Computed properties of Zr4AgCu (Cmmm)

Zr4AgCu was modelled from Zr4PtCu (Cmmm) by replacing Pt by Ag.

The DFT code relaxed the cell in r2SCAN, with the DFT code's soft PAW datasets, plane waves to 500 eV, Gaussian smearing of 0.1 eV. A copy was also relaxed with the hybrid HSE06.

Computing times, on virtual CPUs of a shared AMD EPYC server
Method | k-points | One run
r2SCAN | 9×9×8 | 1.7 min on 1 CPU
r2SCAN+rVV10 | 9×9×8 | 53 s on 1 CPU
HSE06 | 7×7×7 | 56 s on 6 CPUs
One run is the wall time to compute the 6-atom cell from scratch, at fixed geometry with those k-points, plus any analysis of its bands, orbitals and charges, which differs between methods.

The plasma energy is the unscreened one, from the bands' slopes on the Fermi surface, which was sampled on a fine grid of its own, and not on the k-mesh. It is not the plasmon's energy, which is shifted by transitions between bands. Among metals that have been measured, Drude fits to optical data mostly come within 10% of such values for simple and noble metals. They are up to about 40% lower for transition metals and their compounds, and lower still for strongly correlated ones. The mean over directions is a root mean square. The product ρλ of resistivity and mean free path follows from the Fermi surface alone, which was sampled on a fine grid of its own, and not on the k-mesh. It assumes one mean free path λ for all electrons, and gives neither ρ nor λ by itself. The smaller it is, the less resistivity a thin film's or wire's surfaces add. As a guide to real films it is rough: among metals that have been measured, fits to resistivity against thickness match it for some, and are larger for most, at times tenfold. The mean over directions is a harmonic one. HSE06 tends to make a metal's bands too wide and its moments too large, so a GGA is often nearer to measurement.

The crystal is orthorhombic (Cmmm). Its primitive cell in extended XYZ format, in Å:
6
Lattice="2.2957 -5.7949 0 2.2957 5.7949 0 0 0 4.5957" pbc="T T T"
Cu 2.296 0 2.298
Zr 2.296 -1.837 0
Zr 2.296 1.837 0
Zr 2.296 -3.959 2.298
Zr 2.296 3.959 2.298
Ag 0 0 0

Method | Formation energy (eV/atom) | Volume per atom (Å³) | Drude plasma energy (mean over directions), in eV | Resistivity times mean free path, ρλ (mean over directions), in 10⁻¹⁶ Ω m²
r2SCAN | −0.100 | 20.38 | 3.72 | 17.1
HSE06 | −0.101 | 20.54 | n/a | n/a

It has no band gap in r2SCAN, and the states at the Fermi level are mainly Zr d. It has none in HSE06 either. The force field EAM has no result, as it relaxes the crystal to another structure.

At 0 K, PBEsol in a DFT program finds no imaginary vibration in a supercell of 162 atoms.